Mo3CoPt2Si3 (P3m1)

This crystal was modelled from Mo3RuNi2Si3 (P3m1; itself made from NiSi2 by substitution) by replacing Ni by Pt, then replacing Ru by Co.

Structure relaxed by PBE in the program VASP. Relaxed separately: the machine-learned potential PET-OMat-S.

Computing times, on virtual CPUs of a shared server
Method | k-points | One run
PBE (VASP) | 8×8×3 | 2 min on 1 CPU
PET-OMat-S | n/a | under 1 s on 1 CPU
One run is the wall time to compute the 9-atom cell from scratch, at fixed geometry with those k-points, plus any analysis of its bands, orbitals and charges, which differs between methods.

The density of states is a broadened average over interpolated bands, and can be 20% or more from the value at the Fermi level itself. The properties listed below are for a state with no moment on Co.

data_Mo3CoPt2Si3
_symmetry_space_group_name_H-M 'P3m1'
_symmetry_Int_Tables_number 156
_cell_length_a 3.938
_cell_length_b 3.938
_cell_length_c 10.784
_cell_angle_alpha 90
_cell_angle_beta 90
_cell_angle_gamma 120
loop_
_atom_site_label
_atom_site_fract_x
_atom_site_fract_y
_atom_site_fract_z
Si1 0.3333 0.6667 0.5529
Si2 0 0 0.2591
Si3 0.3333 0.6667 0.108
Pt1 0 0 0.0315
Pt2 0.6667 0.3333 0.6412
Mo1 0.6667 0.3333 0.904
Mo2 0 0 0.7709
Mo3 0.6667 0.3333 0.4022
Co1 0.3333 0.6667 0.3302

At 0 K, PET-OMat-S finds no imaginary vibration in a supercell of 36 atoms.

Formation energy (eV/atom): PBE gives −0.166, PET-OMat-S gives −0.137
Volume per atom (Å³): PBE gives 16.09, PET-OMat-S gives 16.19
Bulk modulus (GPa): PET-OMat-S gives 178
Density of states at E_F (states/eV per atom): PBE gives 0.43

It has no band gap in PBE.